Relaxed structures: Si3N4

In Si3N4, one N atom in 16 (site 4 of 4) was replaced by C or S. All runs used one cell of 28 atoms, in which the atoms and the lattice relaxed.

C substituting for N (site 4 of 4) in Si3N4 (P31c), 1 in 16, spin-polarized, relaxed in PBEsol (VASP):
{"group": "P3", "cell": {"a": 7.811, "c": 5.639}, "sites": [["C", "1b", "1/3", "2/3", 0.363], ["N", "1a", 0, 0, 0.0087], ["N", "1a", 0, 0, 0.511], ["N", "1c", "2/3", "1/3", 0.8655], ["N", "3d", 0.0439, 0.6557, 0.0311], ["N", "3d", 0.3184, 0.0054, 0.2601], ["N", "3d", 0.3185, 0.0011, 0.7636], ["N", "3d", 0.3937, 0.3416, 0.533], ["Si", "3d", 0.0718, 0.5639, 0.3043], ["Si", "3d", 0.0857, 0.253, 0.0113], ["Si", "3d", 0.2532, 0.0852, 0.5112], ["Si", "3d", 0.5133, 0.4297, 0.8052]]}

S substituting for N (site 4 of 4) in Si3N4 (P31c), 1 in 16, spin-polarized, relaxed in PBEsol (VASP):
{"group": "P3", "cell": {"a": 7.851, "c": 5.673}, "sites": [["N", "1a", 0, 0, 0.0045], ["N", "1a", 0, 0, 0.506], ["N", "1c", "2/3", "1/3", 0.872], ["N", "3d", 0.0005, 0.3169, 0.2564], ["N", "3d", 0.0427, 0.6558, 0.0243], ["N", "3d", 0.3192, 0.0003, 0.762], ["N", "3d", 0.402, 0.3334, 0.5269], ["S", "1b", "1/3", "2/3", 0.4758], ["Si", "3d", 0.0531, 0.5591, 0.297], ["Si", "3d", 0.0863, 0.2528, 0.0064], ["Si", "3d", 0.252, 0.0795, 0.5093], ["Si", "3d", 0.5144, 0.4277, 0.8009]]}
